Relaxed structures: GaAlO3

Biaxial strain was applied to GaAlO3 in the (0001) plane. Positive strain is tensile. The atoms and the rest of the lattice relaxed, so that the only stress is the imposed one.

GaAlO3 (R3c), -1% biaxial strain in the (0001) plane, relaxed in PBE (Quantum ESPRESSO) (doubtful):
{"group": "R3c", "cell": {"a": 4.89, "c": 13.427}, "sites": [["Al", "6a", 0, 0, 0.1499], ["Ga", "6a", 0, 0, 0.3582], ["O", "18b", 0.0191, 0.3722, 0.414]]}

GaAlO3 (R3c), -2% biaxial strain in the (0001) plane, relaxed in PBE (Quantum ESPRESSO) (doubtful):
{"group": "R3c", "cell": {"a": 4.841, "c": 13.509}, "sites": [["Al", "6a", 0, 0, 0.1504], ["Ga", "6a", 0, 0, 0.3575], ["O", "18b", 0.0185, 0.3719, 0.414]]}

GaAlO3 (R3c), -3% biaxial strain in the (0001) plane, relaxed in PBE (Quantum ESPRESSO) (doubtful):
{"group": "R3c", "cell": {"a": 4.791, "c": 13.594}, "sites": [["Al", "6a", 0, 0, 0.151], ["Ga", "6a", 0, 0, 0.3567], ["O", "18b", 0.0178, 0.3716, 0.4141]]}

GaAlO3 (R3c), -3% biaxial strain in the (0001) plane, other dimensions held, relaxed in PBE (Quantum ESPRESSO) (doubtful):
{"group": "R3c", "cell": {"a": 4.791, "c": 13.347}, "sites": [["Al", "6a", 0, 0, 0.1506], ["Ga", "6a", 0, 0, 0.3577], ["O", "18b", 0.0179, 0.3723, 0.4139]]}
